Computed properties of MoFeGa (I4mm)

MoFeGa was built from MoFeAl (I4mm; itself made from Re2Al by substitution) by replacing Al by Ga.

How was it computed?
Structure relaxed by PBEsol in the program GPAW. Also run on that structure: LAK (VASP). Relaxed separately: the machine-learned potential PET-OMat-S and RPBE (VASP).

Computing times, on virtual CPUs of a shared server
Method | k-points | One run
PBEsol (GPAW) | 12×12×12 | 82 s on 4 CPUs
RPBE (VASP) | 12×12×12 | not given
LAK (VASP) | 12×12×12 | not given
PET-OMat-S | n/a | under 1 s on 1 CPU
One run is the wall time to compute the 3-atom cell from scratch, at fixed geometry with those k-points, plus any analysis of its bands, orbitals and charges, which differs between methods.

The density of states is a broadened average over interpolated bands, and can be 20% or more from the value at the Fermi level itself. The properties listed below are for a state without spin. A further run found that under PBEsol a magnetic state lies lower, so the missing moment comes from the set-up and isn't that functional's prediction. The Fermi velocity is from interpolated bands, which at times puts it 10 to 20% too low.

What does the calculation predict?
Property | PBEsol | PET-OMat-S | LAK | RPBE
Formation energy (eV/atom) | −0.119 | −0.070 | n/a | −0.015
Volume per atom (Å³) | 12.96 | 13.41 | n/a | 13.60
Bulk modulus (GPa) | n/a | 182 | n/a | n/a
Density of states at E_F (states/eV per atom) | 0.75 | n/a | 0.69 | 0.81
Mean Fermi velocity (10⁵ m/s) | 2.9 | n/a | 3.1 | 2.7

It has no band gap in PBEsol, and the states at the Fermi level are mainly Fe d and Mo d.

What is known of its stability?
At 0 K, PET-OMat-S finds no imaginary vibration in a supercell of 24 atoms.

Where are the atoms?
data_MoFeGa
_symmetry_space_group_name_H-M 'I4mm'
_symmetry_Int_Tables_number 107
_cell_length_a 2.836
_cell_length_b 2.836
_cell_length_c 9.664
_cell_angle_alpha 90
_cell_angle_beta 90
_cell_angle_gamma 90
loop_
_atom_site_label
_atom_site_fract_x
_atom_site_fract_y
_atom_site_fract_z
Ga1 0 0 0.9868
Fe1 0 0 0.3364
Mo1 0 0 0.6767